Relaxed structures: Ge3SiC2

In Ge3SiC2, every Ge atom was replaced by Sn or Pb. Each began in the structure of Ge3SiC2, and the atoms and the lattice relaxed within its symmetry.

Ge3SiC2 (P3m1), unstable to distortion according to a learned potential, relaxed in rev-vdW-DF2 (VASP):
{"group": "P3m1", "cell": {"a": 3.114, "c": 11.05}, "sites": [["C", "1a", 0, 0, 0.2988], ["C", "1c", "2/3", "1/3", 0.5451], ["Ge", "1a", 0, 0, 0.1173], ["Ge", "1b", "1/3", "2/3", 0.827], ["Ge", "1c", "2/3", "1/3", 0.3618], ["Si", "1b", "1/3", "2/3", 0.6001]]}

Ge3SiC2 (P3m1), unstable to distortion according to a learned potential, relaxed in LDA (SIESTA):
{"group": "P3m1", "cell": {"a": 3.086, "c": 10.862}, "sites": [["C", "1a", 0, 0, 0.2969], ["C", "1c", "2/3", "1/3", 0.5459], ["Ge", "1a", 0, 0, 0.1132], ["Ge", "1b", "1/3", "2/3", 0.831], ["Ge", "1c", "2/3", "1/3", 0.3611], ["Si", "1b", "1/3", "2/3", 0.6019]]}

Sn3SiC2 (P3m1), unstable to distortion according to a learned potential, relaxed in rev-vdW-DF2 (VASP):
{"group": "P3m1", "cell": {"a": 3.31, "c": 12.052}, "sites": [["C", "1a", 0, 0, 0.2941], ["C", "1c", "2/3", "1/3", 0.5536], ["Si", "1b", "1/3", "2/3", 0.5997], ["Sn", "1a", 0, 0, 0.1112], ["Sn", "1b", "1/3", "2/3", 0.8247], ["Sn", "1c", "2/3", "1/3", 0.3668]]}

Sn3SiC2 (P3m1), unstable to distortion according to a learned potential, relaxed in LDA (SIESTA):
{"group": "P3m1", "cell": {"a": 3.276, "c": 11.882}, "sites": [["C", "1a", 0, 0, 0.2932], ["C", "1c", "2/3", "1/3", 0.5542], ["Si", "1b", "1/3", "2/3", 0.6007], ["Sn", "1a", 0, 0, 0.1083], ["Sn", "1b", "1/3", "2/3", 0.8265], ["Sn", "1c", "2/3", "1/3", 0.367]]}

Pb3SiC2 (P3m1), relaxed in LDA (SIESTA):
{"group": "P3m1", "cell": {"a": 3.338, "c": 12.448}, "sites": [["C", "1a", 0, 0, 0.2867], ["C", "1c", "2/3", "1/3", 0.562], ["Pb", "1a", 0, 0, 0.1002], ["Pb", "1b", "1/3", "2/3", 0.8257], ["Pb", "1c", "2/3", "1/3", 0.3719], ["Si", "1b", "1/3", "2/3", 0.6035]]}

Sn3SiC2 (P3m1), held on the lattice of Ge3SiC2, relaxed in rev-vdW-DF2 (VASP):
{"group": "P3m1", "cell": {"a": 3.114, "c": 11.05}, "sites": [["C", "1a", 0, 0, 0.2806], ["C", "1c", "2/3", "1/3", 0.5612], ["Si", "1b", "1/3", "2/3", 0.6109], ["Sn", "1a", 0, 0, 0.0887], ["Sn", "1b", "1/3", "2/3", 0.8428], ["Sn", "1c", "2/3", "1/3", 0.3658]]}

Sn3SiC2 (P3m1), held on the lattice of Ge3SiC2, relaxed in LDA (SIESTA):
{"group": "P3m1", "cell": {"a": 3.086, "c": 10.863}, "sites": [["C", "1a", 0, 0, 0.2799], ["C", "1c", "2/3", "1/3", 0.5616], ["Si", "1b", "1/3", "2/3", 0.6119], ["Sn", "1a", 0, 0, 0.0865], ["Sn", "1b", "1/3", "2/3", 0.8443], ["Sn", "1c", "2/3", "1/3", 0.3659]]}
